Relaxed structures: Pt3Au

In Pt3Au, every Au atom was replaced by Zn, Ag or Cd. Each began in the structure of Pt3Au, and the atoms and the lattice relaxed within its symmetry.

Pt3Au (P4/mmm), relaxed in r2SCAN (our DFT code):
{"group": "P4/mmm", "cell": {"a": 2.813, "c": 7.997}, "sites": [["Au", "1b", 0, 0, 0.5], ["Pt", "1a", 0, 0, 0], ["Pt", "2h", 0.5, 0.5, 0.2411]]}

Pt3Au (P4/mmm), relaxed in PBEsol (our DFT code):
{"group": "P4/mmm", "cell": {"a": 2.798, "c": 7.922}, "sites": [["Au", "1b", 0, 0, 0.5], ["Pt", "1a", 0, 0, 0], ["Pt", "2h", 0.5, 0.5, 0.242]]}

Pt3Au (P4/mmm), relaxed in BEEF-vdW (VASP):
{"group": "P4/mmm", "cell": {"a": 2.851, "c": 8.153}, "sites": [["Au", "1b", 0, 0, 0.5], ["Pt", "1a", 0, 0, 0], ["Pt", "2h", 0.5, 0.5, 0.2404]]}

Pt3Au (P4/mmm), relaxed in rev-vdW-DF2 (Quantum ESPRESSO):
{"group": "P4/mmm", "cell": {"a": 2.816, "c": 8.01}, "sites": [["Au", "1b", 0, 0, 0.5], ["Pt", "1a", 0, 0, 0], ["Pt", "2h", 0.5, 0.5, 0.2417]]}

Pt3Au (P4/mmm), relaxed in r2SCAN+rVV10 (our DFT code):
{"group": "P4/mmm", "cell": {"a": 2.801, "c": 7.959}, "sites": [["Au", "1b", 0, 0, 0.5], ["Pt", "1a", 0, 0, 0], ["Pt", "2h", 0.5, 0.5, 0.2416]]}

Pt3Au (P4/mmm), relaxed in HSE06 (our DFT code):
{"group": "P4/mmm", "cell": {"a": 2.805, "c": 7.987}, "sites": [["Au", "1b", 0, 0, 0.5], ["Pt", "1a", 0, 0, 0], ["Pt", "2h", 0.5, 0.5, 0.2397]]}

Pt3Au (P4/mmm), relaxed in LDA (SIESTA):
{"group": "P4/mmm", "cell": {"a": 2.776, "c": 7.871}, "sites": [["Au", "1b", 0, 0, 0.5], ["Pt", "1a", 0, 0, 0], ["Pt", "2h", 0.5, 0.5, 0.241]]}

Pt3Zn (P4/mmm), relaxed in r2SCAN (our DFT code):
{"group": "P4/mmm", "cell": {"a": 2.779, "c": 7.636}, "sites": [["Pt", "1a", 0, 0, 0], ["Pt", "2h", 0.5, 0.5, 0.2657], ["Zn", "1b", 0, 0, 0.5]]}

Pt3Zn (P4/mmm), relaxed in PBEsol (our DFT code):
{"group": "P4/mmm", "cell": {"a": 2.766, "c": 7.587}, "sites": [["Pt", "1a", 0, 0, 0], ["Pt", "2h", 0.5, 0.5, 0.2641], ["Zn", "1b", 0, 0, 0.5]]}

Pt3Zn (P4/mmm), relaxed in BEEF-vdW (VASP):
{"group": "P4/mmm", "cell": {"a": 2.826, "c": 7.726}, "sites": [["Pt", "1a", 0, 0, 0], ["Pt", "2h", 0.5, 0.5, 0.2653], ["Zn", "1b", 0, 0, 0.5]]}

Pt3Zn (P4/mmm), relaxed in rev-vdW-DF2 (Quantum ESPRESSO):
{"group": "P4/mmm", "cell": {"a": 2.787, "c": 7.629}, "sites": [["Pt", "1a", 0, 0, 0], ["Pt", "2h", 0.5, 0.5, 0.2648], ["Zn", "1b", 0, 0, 0.5]]}

Pt3Zn (P4/mmm), relaxed in r2SCAN+rVV10 (our DFT code):
{"group": "P4/mmm", "cell": {"a": 2.767, "c": 7.607}, "sites": [["Pt", "1a", 0, 0, 0], ["Pt", "2h", 0.5, 0.5, 0.2657], ["Zn", "1b", 0, 0, 0.5]]}

Pt3Zn (P4/mmm), relaxed in HSE06 (our DFT code):
{"group": "P4/mmm", "cell": {"a": 2.776, "c": 7.631}, "sites": [["Pt", "1a", 0, 0, 0], ["Pt", "2h", 0.5, 0.5, 0.2647], ["Zn", "1b", 0, 0, 0.5]]}

Pt3Zn (P4/mmm), relaxed in LDA (SIESTA):
{"group": "P4/mmm", "cell": {"a": 2.741, "c": 7.527}, "sites": [["Pt", "1a", 0, 0, 0], ["Pt", "2h", 0.5, 0.5, 0.2641], ["Zn", "1b", 0, 0, 0.5]]}

Pt3Ag (P4/mmm), relaxed in r2SCAN (our DFT code):
{"group": "P4/mmm", "cell": {"a": 2.77, "c": 8.204}, "sites": [["Ag", "1b", 0, 0, 0.5], ["Pt", "1a", 0, 0, 0], ["Pt", "2h", 0.5, 0.5, 0.2414]]}

Pt3Ag (P4/mmm), relaxed in PBEsol (our DFT code):
{"group": "P4/mmm", "cell": {"a": 2.762, "c": 8.067}, "sites": [["Ag", "1b", 0, 0, 0.5], ["Pt", "1a", 0, 0, 0], ["Pt", "2h", 0.5, 0.5, 0.2421]]}

Pt3Ag (P4/mmm), relaxed in BEEF-vdW (VASP):
{"group": "P4/mmm", "cell": {"a": 2.809, "c": 8.364}, "sites": [["Ag", "1b", 0, 0, 0.5], ["Pt", "1a", 0, 0, 0], ["Pt", "2h", 0.5, 0.5, 0.2408]]}

Pt3Ag (P4/mmm), relaxed in rev-vdW-DF2 (Quantum ESPRESSO):
{"group": "P4/mmm", "cell": {"a": 2.782, "c": 8.157}, "sites": [["Ag", "1b", 0, 0, 0.5], ["Pt", "1a", 0, 0, 0], ["Pt", "2h", 0.5, 0.5, 0.2419]]}

Pt3Ag (P4/mmm), relaxed in r2SCAN+rVV10 (our DFT code):
{"group": "P4/mmm", "cell": {"a": 2.76, "c": 8.148}, "sites": [["Ag", "1b", 0, 0, 0.5], ["Pt", "1a", 0, 0, 0], ["Pt", "2h", 0.5, 0.5, 0.242]]}

Pt3Ag (P4/mmm), relaxed in HSE06 (our DFT code):
{"group": "P4/mmm", "cell": {"a": 2.777, "c": 8.126}, "sites": [["Ag", "1b", 0, 0, 0.5], ["Pt", "1a", 0, 0, 0], ["Pt", "2h", 0.5, 0.5, 0.239]]}

Pt3Ag (P4/mmm), relaxed in LDA (SIESTA):
{"group": "P4/mmm", "cell": {"a": 2.739, "c": 8.005}, "sites": [["Ag", "1b", 0, 0, 0.5], ["Pt", "1a", 0, 0, 0], ["Pt", "2h", 0.5, 0.5, 0.2422]]}

Pt3Cd (P4/mmm), relaxed in PBEsol (our DFT code):
{"group": "P4/mmm", "cell": {"a": 2.814, "c": 7.972}, "sites": [["Cd", "1b", 0, 0, 0.5], ["Pt", "1a", 0, 0, 0], ["Pt", "2h", 0.5, 0.5, 0.2429]]}

Pt3Cd (P4/mmm), relaxed in BEEF-vdW (VASP):
{"group": "P4/mmm", "cell": {"a": 2.885, "c": 8.123}, "sites": [["Cd", "1b", 0, 0, 0.5], ["Pt", "1a", 0, 0, 0], ["Pt", "2h", 0.5, 0.5, 0.2427]]}

Pt3Cd (P4/mmm), relaxed in rev-vdW-DF2 (Quantum ESPRESSO):
{"group": "P4/mmm", "cell": {"a": 2.84, "c": 8.02}, "sites": [["Cd", "1b", 0, 0, 0.5], ["Pt", "1a", 0, 0, 0], ["Pt", "2h", 0.5, 0.5, 0.243]]}

Pt3Cd (P4/mmm), relaxed in r2SCAN+rVV10 (our DFT code):
{"group": "P4/mmm", "cell": {"a": 2.819, "c": 7.99}, "sites": [["Cd", "1b", 0, 0, 0.5], ["Pt", "1a", 0, 0, 0], ["Pt", "2h", 0.5, 0.5, 0.2439]]}

Pt3Cd (P4/mmm), relaxed in HSE06 (our DFT code):
{"group": "P4/mmm", "cell": {"a": 2.823, "c": 8.023}, "sites": [["Cd", "1b", 0, 0, 0.5], ["Pt", "1a", 0, 0, 0], ["Pt", "2h", 0.5, 0.5, 0.2441]]}

Pt3Cd (P4/mmm), relaxed in LDA (SIESTA):
{"group": "P4/mmm", "cell": {"a": 2.791, "c": 7.917}, "sites": [["Cd", "1b", 0, 0, 0.5], ["Pt", "1a", 0, 0, 0], ["Pt", "2h", 0.5, 0.5, 0.2423]]}

Pt3Cd (P4/mmm), held on the lattice of Pt3Au, relaxed in r2SCAN (our DFT code):
{"group": "P4/mmm", "cell": {"a": 2.813, "c": 7.997}, "sites": [["Cd", "1b", 0, 0, 0.5], ["Pt", "1a", 0, 0, 0], ["Pt", "2h", 0.5, 0.5, 0.2443]]}

Pt3Cd (P4/mmm), held on the lattice of Pt3Au, relaxed in PBEsol (our DFT code):
{"group": "P4/mmm", "cell": {"a": 2.798, "c": 7.922}, "sites": [["Cd", "1b", 0, 0, 0.5], ["Pt", "1a", 0, 0, 0], ["Pt", "2h", 0.5, 0.5, 0.2437]]}

Pt3Cd (P4/mmm), held on the lattice of Pt3Au, relaxed in BEEF-vdW (VASP):
{"group": "P4/mmm", "cell": {"a": 2.851, "c": 8.152}, "sites": [["Cd", "1b", 0, 0, 0.5], ["Pt", "1a", 0, 0, 0], ["Pt", "2h", 0.5, 0.5, 0.2434]]}

Pt3Cd (P4/mmm), held on the lattice of Pt3Au, relaxed in rev-vdW-DF2 (Quantum ESPRESSO):
{"group": "P4/mmm", "cell": {"a": 2.816, "c": 8.01}, "sites": [["Cd", "1b", 0, 0, 0.5], ["Pt", "1a", 0, 0, 0], ["Pt", "2h", 0.5, 0.5, 0.2436]]}

Pt3Cd (P4/mmm), held on the lattice of Pt3Au, relaxed in r2SCAN+rVV10 (our DFT code):
{"group": "P4/mmm", "cell": {"a": 2.801, "c": 7.959}, "sites": [["Cd", "1b", 0, 0, 0.5], ["Pt", "1a", 0, 0, 0], ["Pt", "2h", 0.5, 0.5, 0.2445]]}

Pt3Cd (P4/mmm), held on the lattice of Pt3Au, relaxed in HSE06 (our DFT code):
{"group": "P4/mmm", "cell": {"a": 2.805, "c": 7.989}, "sites": [["Cd", "1b", 0, 0, 0.5], ["Pt", "1a", 0, 0, 0], ["Pt", "2h", 0.5, 0.5, 0.2446]]}

Pt3Cd (P4/mmm), held on the lattice of Pt3Au, relaxed in LDA (SIESTA):
{"group": "P4/mmm", "cell": {"a": 2.776, "c": 7.871}, "sites": [["Cd", "1b", 0, 0, 0.5], ["Pt", "1a", 0, 0, 0], ["Pt", "2h", 0.5, 0.5, 0.2431]]}
